Crystal record: PdPt2NiGe2 (P3m1)

The starting structure is that of Ni2Ge (P6_3/mmc), with 1/2 of the Ni replaced by Pt and 1/4 of the Ni replaced by Pd in one ordered arrangement.

Structure relaxed by r2SCAN in the program VASP. Relaxed separately: PBEsol (GPAW) and the machine-learned potential MACE-MPA-0.

Computing times, on virtual CPUs of a shared Intel Xeon server
Method | k-points | One run
r2SCAN (VASP) | 10×10×6 | not given
r2SCAN (GPAW) | 10×10×6 | 2.1 min on 8 CPUs
PBEsol (GPAW) | 10×10×6 | 2.4 min on 2 CPUs
OFR2 (VASP) | 10×10×6 | not given
MACE-MPA-0 | n/a | under 1 s on 1 CPU
PBEsol+DMFT (w2dynamics) | 10×10×6 | not given
One run is the wall time to compute the 6-atom cell from scratch, at fixed geometry with those k-points, plus any analysis of its bands, orbitals and charges, which differs between methods. DMFT's k-points and times are for primitive cells, which can have fewer atoms, and one run covers its bands and all the iterations of its loop.

The properties listed below are for a state with no moment on Ni. The density of states is a broadened average over interpolated bands, and can be 20% or more from the value at the Fermi level itself.

Property | Method and value
Formation energy (eV/atom) | r2SCAN gives −0.373, PBEsol gives −0.395, MACE-MPA-0 gives −0.361
Volume per atom (Å³) | r2SCAN gives 15.08, PBEsol gives 14.75, MACE-MPA-0 gives 15.26
Bulk modulus (GPa) | MACE-MPA-0 gives 144
Density of states at E_F (states/eV per atom) | r2SCAN gives 0.36, PBEsol gives 0.40

It has no band gap in r2SCAN. Dynamical mean-field theory (PBEsol+DMFT in w2dynamics; U = 8.5 eV and J = 0.93 eV on Ni d; U = 5.1 eV and J = 0.7 eV on Pd d) describes the paramagnet at 600 K. Such results depend on U and J. The paramagnet is a Fermi liquid. It has a mass enhancement of 1.1 and no large unscreened d moment.

At 0 K, MACE-MPA-0 finds no imaginary vibration in a supercell of 48 atoms.

data_PdPt2NiGe2
_symmetry_space_group_name_H-M 'P3m1'
_symmetry_Int_Tables_number 156
_cell_length_a 4.008
_cell_length_b 4.008
_cell_length_c 6.501
_cell_angle_alpha 90
_cell_angle_beta 90
_cell_angle_gamma 120
loop_
_atom_site_label
_atom_site_fract_x
_atom_site_fract_y
_atom_site_fract_z
Ni1 0 0 0.2142
Ge1 0 0 0.838
Ge2 0.6667 0.3333 0.3042
Pd1 0.3333 0.6667 0.993
Pt1 0.6667 0.3333 0.7029
Pt2 0.3333 0.6667 0.4477